Trigonal Co23B3C3 from first principles

The starting structure is that of Mn23B3C3 (R3m), with Mn replaced by Co.

Method
VASP relaxed the atoms and the lattice in PBE, with PBE PAW potentials (B, C, Co), a 520 eV cutoff, Gaussian smearing of 0.1 eV and 5×5×5 k-points along the computed cell's own vectors. The spins are collinear and spin–orbit coupling is left out, so no moment has an orbital part. An atom's moment is the part within a sphere round it, so the atoms' moments needn't add up to the cell's. In a test, such moments on V to Ni lay typically 0.2 to 0.4 μB from measured ordered moments.

Computing times, on virtual CPUs of a shared server
Method | k-points | Work | Runs | Total CPU time
PBE (VASP) | 5×5×5 | 1 cell of 29 atoms, relaxed | 2 | 2.3 h
A total includes any relaxation, mostly from another method's geometry, and further runs for band edges, spin states, other properties or references, whose cells and meshes can differ.

The PBE formation energy is against the pure elements, each relaxed by the same method, and has no fitted corrections. In a test on known compounds, such values lay typically 0.05 eV per atom from measured enthalpies, and over 0.18 in one case of ten. It doesn't show whether the crystal is stable against other compounds.

Structure
The crystal is trigonal (R3m). Its 29-atom cell in JSON:
{"lattice_angstrom": [[3.6607, 2.1135, 5.9756], [-3.6607, 2.1135, 5.9756], [0.0, -4.2271, 5.9756]], "species": ["B", "B", "B", "C", "C", "C", "Co", "Co", "Co", "Co", "Co", "Co", "Co", "Co", "Co", "Co", "Co", "Co", "Co", "Co", "Co", "Co", "Co", "Co", "Co", "Co", "Co", "Co", "Co"], "fractional": [[0.7235, 0.2747, 0.2747], [0.2747, 0.2747, 0.7235], [0.2747, 0.7235, 0.2747], [0.2761, 0.7217, 0.7217], [0.7217, 0.7217, 0.2761], [0.7217, 0.2761, 0.7217], [0.3796, 0.3796, 0.3796], [0.3842, 0.8518, 0.3842], [0.3842, 0.3842, 0.8518], [0.8518, 0.3842, 0.3842], [0.6163, 0.6163, 0.6163], [0.6202, 0.1442, 0.6202], [0.6202, 0.6202, 0.1442], [0.1442, 0.6202, 0.6202], [0.3406, 0.0009, 0.0009], [0.0009, 0.0009, 0.3406], [0.0009, 0.3406, 0.0009], [0.9955, 0.6642, 0.3372], [0.3372, 0.6642, 0.9955], [0.0006, 0.6675, 0.0006], [0.9955, 0.3372, 0.6642], [0.0006, 0.0006, 0.6675], [0.3372, 0.9955, 0.6642], [0.6675, 0.0006, 0.0006], [0.6642, 0.3372, 0.9955], [0.6642, 0.9955, 0.3372], [0.0054, 0.0054, 0.0054], [0.2482, 0.2482, 0.2482], [0.7487, 0.7487, 0.7487]]}

Spin moments in μB, in the same order of atoms:
PBE: −0.08 −0.08 −0.08 −0.04 −0.04 −0.04 0.99 0.87 0.87 0.87 0.84 0.92 0.92 0.92 1.31 1.31 1.31 1.30 1.30 1.28 1.30 1.28 1.30 1.28 1.30 1.30 1.64 2.00 2.00

Results
Net spin moment of the 29-atom cell: PBE gives 27.77 μB
Formation energy: PBE gives −0.020 eV/atom
Volume: PBE gives 9.57 Å³ per atom

In PBE the state given has parallel spins, and no gap or one of under 0.1 eV. Its spins started with sizes of 2.5 μB on Co. The crystal was relaxed from a start with parallel spins. No other order was tried, so the true one is left open. The relaxation kept the symmetry of the atoms and their starting spins. Any distortions of under 0.02 Å were then averaged out.